Computed properties of ScSbSeTe2 (R-3m)

The starting structure is that of Sb2SeTe2 (R-3m), with 1/2 of the Sb replaced by Sc in one ordered arrangement.

Method
r2SCAN+D3(BJ): meta-GGA DFT (VASP), gave the structure
HSE06+D3(BJ): hybrid DFT (VASP), at the r2SCAN+D3(BJ) geometry
rev-vdW-DF2: plane-wave DFT (VASP), relaxed for itself

Computing times, on virtual CPUs of a shared Intel Xeon server
Method | k-points | One run
r2SCAN+D3(BJ) (VASP) | 9×9×9 | 4.8 min on 8 CPUs
rev-vdW-DF2 (VASP) | 9×9×9 | 2.6 min on 12 CPUs
SCAN (VASP) | 9×9×9 | 34 min on 4 CPUs
mBEEF (VASP) | 9×9×9 | 11 min on 4 CPUs
HSE06+D3(BJ) (VASP) | 8×8×8 | 2.4 h on 16 CPUs
One run is the wall time to compute the 10-atom cell from scratch, at fixed geometry with those k-points, plus any analysis of its bands, orbitals and charges, which differs between methods. HSE06+D3(BJ) (VASP) takes its exact exchange from every second k-point along each axis.

HSE06+D3(BJ) tends to make a metal's bands too wide and its moments too large, so a GGA is often nearer to measurement. The density of states is a broadened average over interpolated bands, and can be 20% or more from the value at the Fermi level itself.

Structure
The crystal is trigonal, R-3m (No. 166, hexagonal axes), with a = 4.086 Å, c = 60.492 Å. Its sites are Sc 6c (0, 0, 0.3057); Se 3a (0, 0, 0), 3b (0, 0, 1/2); Sb 6c (0, 0, 0.1970); Te 6c (0, 0, 0.1071), 6c (0, 0, 0.3870).

Properties
Property | r2SCAN+D3(BJ) | HSE06+D3(BJ) | rev-vdW-DF2
Formation energy (eV/atom) | −0.872 | n/a | −0.764
Volume per atom (Å³) | 29.15 | n/a | 28.94
Density of states at E_F (states/eV per atom) | 0.13 | 0.05 | 0.17

It has no band gap in r2SCAN+D3(BJ), and the states at the Fermi level are mainly Sc d and Te p. It has none in HSE06+D3(BJ) either.